Crystal record: Zr2Te3Se (Cm)

Zr2Te3Se was modelled from ZrTe2 (C2/m) by replacing 25% of the Te by Se in an ordered pattern.

Structure relaxed by PBEsol in a DFT program. Relaxed separately: the hybrid HSE06, the machine-learned potential MACE-MPA-0 and r2SCAN.

Computing times, on virtual CPUs of a shared Intel Xeon server
Method | k-points | One run
PBEsol | 10×10×5 | 3.7 min on 1 CPU
r2SCAN | 10×10×5 | 2.8 min on 1 CPU
HSE06 | 8×8×4 | 3.9 min on 6 CPUs
MACE-MPA-0 | n/a | under 1 s on 1 CPU
One run is the wall time to compute the 6-atom cell from scratch, at fixed geometry with those k-points, plus any analysis of its bands, orbitals and charges, which differs between methods.

HSE06 tends to make a metal's bands too wide and its moments too large, so a GGA is often nearer to measurement. The density of states is a broadened average over interpolated bands, and can be 20% or more from the value at the Fermi level itself.

The crystal is monoclinic (Cm). Its primitive cell in POSCAR format:
Zr2Te3Se
1.0
5.4596 -1.9071 0.0073
5.4596 1.9071 0.0073
-4.2346 0 7.0266
Zr Se Te
2 1 3
Direct
0.1517 0.1517 0.2045
0.8373 0.8373 0.7923
0.163 0.163 0.5533
0.8575 0.8575 0.4522
0.404 0.404 0.1107
0.5865 0.5865 0.8871

Property | PBEsol | HSE06 | MACE-MPA-0 | r2SCAN
Formation energy (eV/atom) | −1.001 | −1.096 | −0.936 | −1.083
Volume per atom (Å³) | 24.41 | 25.21 | 25.55 | 25.96
Bulk modulus (GPa) | 74 | n/a | 45 | 51
Density of states within 0.4 eV of E_F (states/eV per atom) | 0.31 | 0.21 | n/a | 0.26
Shear modulus (GPa) | 39 | n/a | 28 | 29
Debye temperature from elasticity (K) | 266 | n/a | 223 | 232

It has no band gap in PBEsol, and the states at the Fermi level are mainly Zr d and Te p. It has none in HSE06 either.

At 0 K, PBEsol finds no imaginary vibration at the zone centre. Its PBEsol energy of mixing from ZrTe2 and ZrSe2 in the C2/m structure is −8 meV/atom.